Crystal record: LaZnSi (P4/nmm)

LaZnSi was modelled from LaZnAl (P4/nmm) by replacing Al by Si.

How was it computed?
The geometry is from r2SCAN (our DFT code, 500 eV cutoff) under symmetry constraints. Values from the hybrid HSE06 (our DFT code) follow a separate relaxation.

Computing times, on virtual CPUs of a shared AMD EPYC server
Method | k-points | One run
r2SCAN (our DFT code) | 8×8×5 | 33 s on 1 CPU
revTPSS (VASP) | 8×8×5 | not given
HISS (our DFT code) | 7×7×4 | 65 s on 2 CPUs
HSE06 (our DFT code) | 7×7×4 | 69 s on 2 CPUs
One run is the wall time to compute the 6-atom cell from scratch, at fixed geometry with those k-points, plus any analysis of its bands, orbitals and charges, which differs between methods.

A machine-learned potential finds that this structure, once disturbed, distorts and gains at least 21 meV per atom. The plasma energy is the unscreened one, from the bands' slopes on the Fermi surface, which was sampled on a fine grid of its own, and not on the k-mesh. It is not the plasmon's energy, which is shifted by transitions between bands. Among metals that have been measured, Drude fits to optical data mostly come within 10% of such values for simple and noble metals. They are up to about 40% lower for transition metals and their compounds, and lower still for strongly correlated ones. The mean over directions is a root mean square, and can be far from the value in any one direction: here the values in the basal plane and along c differ by a factor of up to 2.1. The product ρλ of resistivity and mean free path follows from the Fermi surface alone, which was sampled on a fine grid of its own, and not on the k-mesh. It assumes one mean free path λ for all electrons, and gives neither ρ nor λ by itself. The smaller it is, the less resistivity a thin film's or wire's surfaces add. As a guide to real films it is rough: among metals that have been measured, fits to resistivity against thickness match it for some, and are larger for most, at times tenfold. The mean over directions is a harmonic one, and can be far from the value in any one direction: here the values in the basal plane and along c differ by a factor of up to 2.5. HSE06 tends to make a metal's bands too wide and its moments too large, so a GGA is often nearer to measurement.

What does the calculation predict?
Formation energy (eV/atom): r2SCAN gives −0.347, HSE06 gives −0.360
Volume per atom (Å³): r2SCAN gives 23.09, HSE06 gives 23.26
Drude plasma energy (mean over directions), in eV: r2SCAN gives 3.61
Resistivity times mean free path, ρλ (mean over directions), in 10⁻¹⁶ Ω m²: r2SCAN gives 16.1

It has no band gap in r2SCAN. It has none in HISS or HSE06 either. WC in the program GPAW has no result, as it didn't converge within the allowed steps. r2SCAN-L in the program VASP has no result, as it failed a test of convergence.

What is known of its stability?
At 0 K, PBEsol in our DFT code finds no imaginary vibration at the zone centre, though the machine-learned potential PET-OMAD-S finds almost no stiffness against one strain.

Where are the atoms?
{"space_group": "P4/nmm (No. 129, origin choice 1)", "abc_angstrom": [4.396, 4.396, 7.171], "angles": [90, 90, 90], "sites": [["Si", "2a", 0, 0, 0], ["Zn", "2c", 0, 0.5, 0.2013], ["La", "2c", 0.5, 0, 0.3065]]}